Crystal record: Ba2CoAlF9 (P21)

The starting structure is that of Ba2CuAlF9 (P21), with Cu replaced by Co.

Method
VASP relaxed the atoms and the lattice in PBE+U, with PBE PAW potentials (F, Al, Co, Ba_sv_GW), a 520 eV cutoff, Gaussian smearing of 0.05 eV, U = 3.32 eV on Co d and 4×3×3 k-points along the computed cell's own vectors. r2SCAN was run once at that geometry, with no U, from the same starting spins. The spins are collinear and spin–orbit coupling is left out, so no moment has an orbital part. An atom's moment is the part within a sphere round it, so the atoms' moments needn't add up to the cell's. In a test, such moments on V to Ni lay typically 0.2 to 0.4 μB from measured ordered moments. In a test, a search of spin orders like the one below ended with antiparallel spins for three in four known antiferromagnets, and with parallel ones for seven in eight ferromagnets.

Computing times, on virtual CPUs of a shared server
Method | k-points | Work | Runs | Total CPU time
PBE+U (VASP) | 4×3×3 | 1 cell of 26 atoms, relaxed | 6 | 7.7 h
r2SCAN (VASP) | 4×3×3 | 1 cell of 26 atoms, fixed geometry | 1 | 1.7 h
A total includes any relaxation, mostly from another method's geometry, and further runs for band edges, spin states, other properties or references, whose cells and meshes can differ.

The PBE+U formation energy is against the pure elements, each relaxed by the same method but with no U on Co. It includes the fitted corrections of Wang et al. (2021) that the Materials Project uses: −0.462 eV for each F and −1.638 eV for each Co. In a test on known compounds, such values lay typically 0.05 eV per atom from measured enthalpies, and over 0.18 in one case of ten. It doesn't show whether the crystal is stable against other compounds.

Results
Net spin moment of the 26-atom cell: PBE+U gives 6.00 μB, r2SCAN gives 6.00 μB
Formation energy: PBE+U gives −3.710 eV/atom
Volume: PBE+U gives 14.67 Å³ per atom

In PBE+U the state given has parallel spins, and a gap at the computed k-points. Its spins started with sizes of 4 μB on Co. The crystal was first relaxed from a start with parallel spins, and one other pattern of signs was then tried at that geometry. The first state is the one given. The other had antiparallel spins that cancel, and lay within 1 meV per atom of Co of it, above or below. So small a difference leaves the true order open. The relaxation kept the symmetry of the atoms and their starting spins. Any distortions of under 0.02 Å were then averaged out.

Structure
The crystal is monoclinic, P21 (No. 4), with a = 5.709 Å, b = 7.426 Å, c = 9.001 Å, β = 91.0°. These and the sites are of the conventional cell, and the computed one has 26 atoms.

Element | Site | Position | Spin moment in PBE+U (μB) | Spin moment in r2SCAN (μB)
F | 2a | 0.0016, 0.8480, 0.1697 | 0.04 | 0.04
F | 2a | 0.0254, 0.7006, 0.6740 | 0.00 | 0.00
F | 2a | 0.5017, 0.8345, 0.1659 | 0.04 | 0.05
F | 2a | 0.5138, 0.1955, 0.3262 | 0.00 | 0.00
F | 2a | 0.2165, 0.5131, 0.0807 | 0.05 | 0.06
F | 2a | 0.2521, 0.8353, 0.4561 | 0.02 | 0.02
F | 2a | 0.0330, 0.0450, 0.6364 | 0.02 | 0.02
F | 2a | 0.7305, 0.3980, 0.1394 | 0.00 | 0.00
F | 2a | 0.4859, 0.0404, 0.6348 | 0.02 | 0.02
Al | 2a | 0.7419, 0.3656, 0.3343 | 0.00 | 0.00
Co | 2a | 0.2468, 0.6807, 0.2444 | 2.78 | 2.75
Ba | 2a | 0.2348, 0.1602, 0.0584 | 0.00 | 0.00
Ba | 2a | 0.2491, 0.3833, 0.5904 | 0.00 | 0.00